Crystal record: W2VB4 (Immm)

W2VB4 was built from Ta2VB4 (Immm) by replacing Ta by W.

How was it computed?
The geometry is from r2SCAN (our DFT code, 500 eV cutoff) under symmetry constraints. Single-point runs followed with RPA@r2SCAN (VASP). Values from the hybrid HSE06 (our DFT code) and PBEsol (our DFT code) follow a separate relaxation.

Computing times, on virtual CPUs of a shared AMD EPYC server
Method | k-points | One run
r2SCAN (our DFT code) | 13×13×13 | 1.8 min on 1 CPU
r2SCAN (VASP) | 13×13×13 | not given
PBEsol (our DFT code) | 13×13×13 | 63 s on 1 CPU
SCAN (VASP) | 13×13×13 | not given
HSE06 (our DFT code) | 11×11×11 | 70 s on 8 CPUs
HSEsol (our DFT code) | 11×11×11 | 39 s on 8 CPUs
RPA@r2SCAN (VASP) | n/a | not given
PBEsol+DMFT (w2dynamics) | 12×12×12 | not given
One run is the wall time to compute the 7-atom cell from scratch, at fixed geometry with those k-points, plus any analysis of its bands, orbitals and charges, which differs between methods. The RPA's time for a cell covers about twenty starts of its program, on the primitive cell and several k-meshes, which count as one run. DMFT's k-points and times are for primitive cells, which can have fewer atoms, and one run covers its bands and all the iterations of its loop.

The RPA's numerical error is about 5 meV per atom in a crystal with a clear gap and 15 in one without, or at times three times that, so it doesn't resolve smaller differences. HSE06 tends to make a metal's bands too wide and its moments too large, so a GGA is often nearer to measurement. The density of states is a broadened average over interpolated bands, and can be 20% or more from the value at the Fermi level itself.

Where are the atoms?
The crystal is orthorhombic (Immm). Its primitive cell in fractional coordinates:
a, b, c = 3.045, 3.111, 7.193 Å; α, β, γ = 102.49°, 102.22°, 90°
B 0.6309 0.6309 0.2617
B 0.3691 0.3691 0.7383
B 0.0625 0.5625 0.125
B 0.9375 0.4375 0.875
V 0.5 0 0
W 0.815 0.815 0.63
W 0.185 0.185 0.37

What does the calculation predict?
Formation energy (eV/atom): r2SCAN gives −0.525, HSE06 gives −0.538, PBEsol gives −0.565, RPA@r2SCAN gives −0.498
Volume per atom (Å³): r2SCAN gives 9.28, HSE06 gives 9.19, PBEsol gives 9.20
Bulk modulus (GPa): HSE06 gives 348, PBEsol gives 336
Density of states at E_F (states/eV per atom): r2SCAN gives 0.37, HSE06 gives 0.29, PBEsol gives 0.38
Shear modulus (GPa): HSE06 gives 232, PBEsol gives 215
Debye temperature from elasticity (K): HSE06 gives 695, PBEsol gives 670

It has no band gap in r2SCAN, and the states at the Fermi level are mainly W d and V d. It has none in HSE06 or HSEsol either. Dynamical mean-field theory (PBEsol+DMFT in w2dynamics; U = 4.9 eV and J = 0.64 eV on V d) describes the paramagnet at 600 K. Such results depend on U and J. The paramagnet is a Fermi liquid. It has a mass enhancement of 1.1 and no large unscreened d moment.

What is known of its stability?
At 0 K, r2SCAN finds no imaginary vibration at the zone centre.